Relaxed structures: PdNi3Ge2Si2

The amount of Bi in PdNi3Ge2Si2 was varied, by putting it in place of one Ge atom (next to 2 Ge, 4 Ni and 2 Pd) in cells of 32 and 16 atoms. In each cell the atoms and the lattice relaxed.

PdNi3Ge2Si2 (Pm), relaxed in PBE:
{"group": "Pm", "cell": {"a": 5.408, "b": 3.437, "c": 5.908, "beta": 90.29}, "sites": [["Ge", "1a", 0.6859, 0, 0.8952], ["Ge", "1b", 0.332, 0.5, 0.0793], ["Ni", "1a", 0.5063, 0, 0.3279], ["Ni", "1b", 0.0035, 0.5, 0.7942], ["Ni", "1b", 0.4822, 0.5, 0.6801], ["Pd", "1a", 0.9986, 0, 0.2001], ["Si", "1a", 0.1886, 0, 0.5882], ["Si", "1b", 0.8029, 0.5, 0.435]]}

Bi substituting for Ge (next to 2 Ge, 4 Ni and 2 Pd) in PdNi3Ge2Si2 (Pm), 12.5% Bi, relaxed in PBE:
32
Lattice="-5.4233 0 5.9749 5.4848 0 6.0321 5.4541 6.9136 0.0286" pbc="T T T"
Ni 2.641 1.728 1.912
Ni 2.615 5.229 1.9
Si 1.047 3.498 2.442
Si 6.501 6.873 2.471
Si 4.39 5.154 3.339
Si -1.031 1.728 3.438
Si 4.337 1.728 3.455
Ni 2.791 3.584 3.929
Ni 8.245 6.786 3.958
Ni 2.764 6.913 4.054
Pd -0.052 3.583 4.741
Pd 5.434 3.473 4.833
Pd 5.403 6.788 4.77
Bi 1.849 1.728 5.51
Ge 1.857 5.187 5.537
Ge 7.311 5.183 5.565
Ge -1.701 3.466 6.61
Ge 3.753 6.905 6.639
Ge 3.92 3.482 6.803
Ge 9.374 6.888 6.832
Ni 0.085 5.107 7.233
Ni 5.558 1.728 7.306
Ni 5.539 5.263 7.261
Ni -0.032 1.728 7.359
Ni 2.646 5.141 7.903
Ni 2.716 1.728 8.031
Si 1.064 0.031 8.53
Si 1.064 3.426 8.53
Si 4.421 5.216 9.343
Ni 2.795 3.458 10.057
Pd 5.465 6.897 10.836
Ge 1.84 1.728 11.527

Bi substituting for Ge (next to 2 Ge, 4 Ni and 2 Pd) in PdNi3Ge2Si2 (Pm), 25% Bi, relaxed in PBE:
16
Lattice="-5.386 -3.5291 -0.0734 5.386 -3.5291 0.0734 0.0791 3.5291 6.1504" pbc="T T T"
Ge -1.539 -3.519 0.75
Ge 3.847 -3.54 0.823
Ni 0.088 -5.294 1.322
Ni -0.029 -1.765 1.467
Ni -2.792 -1.765 1.852
Ni 2.692 -1.765 2.012
Si 1.064 -3.517 2.541
Si 1.064 -0.012 2.541
Si -1.212 -1.765 3.451
Si 4.441 -1.765 3.552
Ni -2.615 0.165 3.993
Ni 2.771 -0.165 4.066
Pd -0.035 -3.347 4.824
Pd -0.035 -0.182 4.824
Bi 1.808 1.765 5.628
Ge 1.886 -1.765 5.706
